Relaxed structures: Cs2AuAsI6

The As and Au atoms of Cs2AuAsI6 were arranged in different patterns on the sites that they share. All patterns used one cell of 20 atoms with 4 of these sites, and the atoms and the lattice relaxed.

Cs2AuAsI6 (I4/mmm), relaxed in PBEsol (Quantum ESPRESSO):
{"group": "I4/mmm", "cell": {"a": 8.115, "c": 11.498}, "sites": [["As", "2a", 0, 0, 0], ["Au", "2b", 0, 0, 0.5], ["Cs", "4d", 0, 0.5, 0.25], ["I", "4e", 0, 0, 0.2491], ["I", "8h", 0.2495, 0.2495, 0]]}

Cs2AuAsI6 (P4/mmm), P4/mmm order with 67% unlike pairs, relaxed in PBEsol (Quantum ESPRESSO):
{"group": "P4/mmm", "cell": {"a": 8.135, "c": 5.709}, "sites": [["As", "1a", 0, 0, 0], ["Au", "1c", 0.5, 0.5, 0], ["Cs", "2e", 0, 0.5, 0.5], ["I", "1b", 0, 0, 0.5], ["I", "1d", 0.5, 0.5, 0.5], ["I", "4j", 0.2488, 0.2488, 0]]}

Cs2AuAsI6 (P4/mmm), P4/mmm order with 33% unlike pairs, relaxed in PBEsol (Quantum ESPRESSO):
{"group": "P4/mmm", "cell": {"a": 5.707, "c": 11.623}, "sites": [["As", "1c", 0.5, 0.5, 0], ["Au", "1d", 0.5, 0.5, 0.5], ["Cs", "2g", 0, 0, 0.2605], ["I", "2e", 0, 0.5, 0.5], ["I", "2f", 0, 0.5, 0], ["I", "2h", 0.5, 0.5, 0.2461]]}
